Relaxed structures: TeSe5

One point defect at a time was put into TeSe5: Se vacancy (site 2 of 3); Te vacancy; Te interstitial. The perfect cell has 36 atoms. Its lattice was held, and the atoms relaxed.

A neutral Se vacancy (site 2 of 3) in TeSe5 (C2), 36-atom cell, relaxed in PBEsol (VASP):
35
Lattice="-6.1032 3.5781 5.28 -6.1032 -3.5781 -5.28 0 -7.0551 10.4947" pbc="T T T"
Se -5.117 -3.482 -3.642
Se -6.743 -4.239 -0.026
Se -8.564 -0.929 -0.018
Se -4.512 -0.962 0.105
Te -4.961 -3.585 1.748
Te -8.848 -3.494 1.666
Se -7.164 -0.023 1.749
Se -3.099 0.031 1.738
Se -8.658 -6.193 3.43
Se -4.641 -6.232 3.442
Se -10.822 -2.496 3.531
Se -8.65 0.854 3.469
Se -4.592 0.969 3.469
Se -6.637 -2.672 3.625
Se -2.576 -2.686 3.589
Se -4.662 -8.128 5.214
Se -10.758 -4.317 5.213
Se -8.708 -0.891 5.221
Se -4.551 -0.776 5.204
Se -6.632 -4.467 5.318
Se -2.588 -4.463 5.298
Se -6.572 2.763 5.322
Te -6.93 -7.214 7.043
Te -2.896 -7.158 6.981
Se -1.104 -3.589 7.021
Se -9.301 -3.509 6.984
Se -5.163 -3.525 7.008
Te -6.922 0.053 7.068
Se -6.633 -2.599 8.705
Se -4.621 -6.283 8.801
Se -8.649 -6.171 8.81
Se -0.577 -6.118 8.75
Se -6.626 -4.381 10.437
Se -2.606 -4.385 10.468
Te -4.899 -3.447 12.223

A neutral Te vacancy in TeSe5 (C2), 36-atom cell, spin-polarized, relaxed in PBEsol (VASP):
35
Lattice="-6.1032 3.5781 5.28 -6.1032 -3.5781 -5.28 0 -7.0551 10.4947" pbc="T T T"
Se -5.179 -3.575 -3.453
Se -6.683 -2.748 -1.677
Se -4.579 -0.853 0.024
Se -6.576 -4.367 0.075
Se -8.679 -0.891 0.081
Te -8.791 -3.544 1.738
Se -7.181 0.007 1.782
Se -3.113 0.027 1.766
Se -8.679 -6.198 3.396
Se -6.576 -2.722 3.402
Se -4.579 -6.236 3.453
Se -2.649 -2.684 3.499
Se -8.659 0.866 3.538
Se -4.598 0.877 3.505
Se -10.698 -2.615 3.578
Se -4.62 -7.948 5.148
Se -2.556 -4.376 5.219
Se -6.683 -4.341 5.153
Se -4.595 -0.896 5.179
Se -10.702 -4.388 5.251
Se -8.752 -0.827 5.257
Se -6.624 2.668 5.369
Se -5.179 -3.514 6.929
Te -6.968 -7.072 6.986
Te -2.871 -7.072 6.986
Se -9.216 -3.538 6.991
Se -1.078 -3.518 6.975
Te -6.968 0.034 7.018
Se -6.624 -2.601 8.667
Se -8.695 -6.191 8.803
Se -4.62 -6.196 8.823
Se -0.556 -6.21 8.808
Se -6.659 -4.356 10.443
Se -2.592 -4.375 10.448
Te -4.916 -3.494 12.266

A neutral Te interstitial in TeSe5 (C2), 36-atom cell, relaxed in PBEsol (VASP):
37
Lattice="-6.1032 3.5781 5.28 -6.1032 -3.5781 -5.28 0 -7.0551 10.4947" pbc="T T T"
Se -5.259 -3.702 -3.475
Se -6.664 -2.61 -1.785
Se -6.653 -4.342 0.017
Se -4.617 -0.823 0.034
Se -8.589 -0.937 0.053
Se -3.148 0.272 1.675
Te -8.996 -3.424 1.835
Te -4.975 -3.328 1.822
Se -7.199 0.005 1.823
Te -6.65 -6.655 2.081
Se -2.503 -2.075 3.351
Se -8.752 0.884 3.545
Se -4.603 1.08 3.486
Se -8.68 -5.963 3.592
Se -6.763 -2.435 3.649
Se -10.678 -2.503 3.702
Se -4.105 -6.637 3.848
Se -3.369 -3.99 4.438
Se -4.708 -8.563 5.241
Se -4.6 -0.718 5.228
Se -6.702 -4.298 5.271
Se -6.725 2.542 5.326
Se -10.583 -4.261 5.444
Se -8.688 -0.869 5.432
Se -1.793 -4.864 6.042
Te -6.864 -7.105 6.944
Se -5.119 -3.409 6.936
Te -2.945 -7.546 7.003
Te -6.916 0.144 7.065
Se -8.908 -3.657 7.16
Se -0.64 -6.293 8.727
Se -4.529 -6.235 8.672
Se -8.534 -6.217 8.803
Se -6.468 -2.69 8.784
Se -6.433 -4.527 10.413
Se -2.585 -4.292 10.438
Te -4.859 -3.465 12.265
